Relaxed structures: LaRu2P2

Films of LaRu2P2 with (101) faces were cut to different thicknesses. Each has the bulk's composition, and bare surfaces. Indices refer to the conventional cell of the ordered crystal (I4/mmm). The in-plane lattice was held at the bulk's, and all atoms relaxed.

The (101) surface of LaRu2P2 (I4/mmm), 7.5 Å film, relaxed in PBEsol (GPAW):
10
Lattice="6.0057 -0.0064 0 -1.3402 3.7882 0 0 0 19.4478" pbc="T T F"
P 0.305 2.239 6.516
Ru 1.809 0.64 7.074
La 3.4 3.334 7.645
Ru 0.41 2.276 8.852
P 2.082 0.737 9.32
P 4.582 1.621 10.128
Ru 0.249 0.088 10.596
La 1.924 2.812 11.803
Ru 4.855 1.718 12.374
P 0.354 0.125 12.932
